Relaxed structures: UPdAs2

In UPdAs2, every U atom was replaced by Sc, Y, Ce or Er. Each began in the structure of UPdAs2, and the atoms and the lattice relaxed within its symmetry.

UPdAs2 (P4/nmm), spin-polarized, relaxed in PBEsol (our DFT code):
{"group": "P4/nmm", "origin": 2, "cell": {"a": 3.941, "c": 9.336}, "sites": [["As", "2b", 0.25, 0.75, 0.5], ["As", "2c", 0.25, 0.25, 0.1906], ["Pd", "2a", 0.25, 0.75, 0], ["U", "2c", 0.25, 0.25, 0.7359]]}

UPdAs2 (P4/nmm), spin-polarized, relaxed in HSE06 (our DFT code) (doubtful):
{"group": "P4/nmm", "origin": 2, "cell": {"a": 3.982, "c": 9.752}, "sites": [["As", "2b", 0.25, 0.75, 0.5], ["As", "2c", 0.25, 0.25, 0.1783], ["Pd", "2a", 0.25, 0.75, 0], ["U", "2c", 0.25, 0.25, 0.7377]]}

ScPdAs2 (P4/nmm), relaxed in HSE06 (our DFT code):
{"group": "P4/nmm", "origin": 2, "cell": {"a": 3.943, "c": 9.036}, "sites": [["As", "2b", 0.25, 0.75, 0.5], ["As", "2c", 0.25, 0.25, 0.1797], ["Pd", "2a", 0.25, 0.75, 0], ["Sc", "2c", 0.25, 0.25, 0.7324]]}

YPdAs2 (P4/nmm), relaxed in HSE06 (our DFT code):
{"group": "P4/nmm", "origin": 2, "cell": {"a": 4.05, "c": 9.509}, "sites": [["As", "2b", 0.25, 0.75, 0.5], ["As", "2c", 0.25, 0.25, 0.1617], ["Pd", "2a", 0.25, 0.75, 0], ["Y", "2c", 0.25, 0.25, 0.7342]]}

CePdAs2 (P4/nmm), relaxed in r2SCAN (VASP):
{"group": "P4/nmm", "origin": 2, "cell": {"a": 4.008, "c": 9.966}, "sites": [["As", "2b", 0.25, 0.75, 0.5], ["As", "2c", 0.25, 0.25, 0.1707], ["Ce", "2c", 0.25, 0.25, 0.7379], ["Pd", "2a", 0.25, 0.75, 0]]}

CePdAs2 (P4/nmm), relaxed in HSE06 (our DFT code):
{"group": "P4/nmm", "origin": 2, "cell": {"a": 3.98, "c": 9.809}, "sites": [["As", "2b", 0.25, 0.75, 0.5], ["As", "2c", 0.25, 0.25, 0.1758], ["Ce", "2c", 0.25, 0.25, 0.7394], ["Pd", "2a", 0.25, 0.75, 0]]}

ErPdAs2 (P4/nmm), spin-polarized, not the ground state, relaxed in HSE06 (our DFT code):
{"group": "P4/nmm", "origin": 2, "cell": {"a": 4.087, "c": 9.514}, "sites": [["As", "2b", 0.25, 0.75, 0.5], ["As", "2c", 0.25, 0.25, 0.157], ["Er", "2c", 0.25, 0.25, 0.735], ["Pd", "2a", 0.25, 0.75, 0]]}

ErPdAs2 (P4/nmm), held on the lattice of UPdAs2, spin-polarized, relaxed in PBEsol (our DFT code):
{"group": "P4/nmm", "origin": 2, "cell": {"a": 3.941, "c": 9.336}, "sites": [["As", "2b", 0.25, 0.75, 0.5], ["As", "2c", 0.25, 0.25, 0.1748], ["Er", "2c", 0.25, 0.25, 0.7346], ["Pd", "2a", 0.25, 0.75, 0]]}

ErPdAs2 (P4/nmm), held on the lattice of UPdAs2, spin-polarized, relaxed in HSE06 (our DFT code):
{"group": "P4/nmm", "origin": 2, "cell": {"a": 3.982, "c": 9.751}, "sites": [["As", "2b", 0.25, 0.75, 0.5], ["As", "2c", 0.25, 0.25, 0.1607], ["Er", "2c", 0.25, 0.25, 0.7327], ["Pd", "2a", 0.25, 0.75, 0]]}
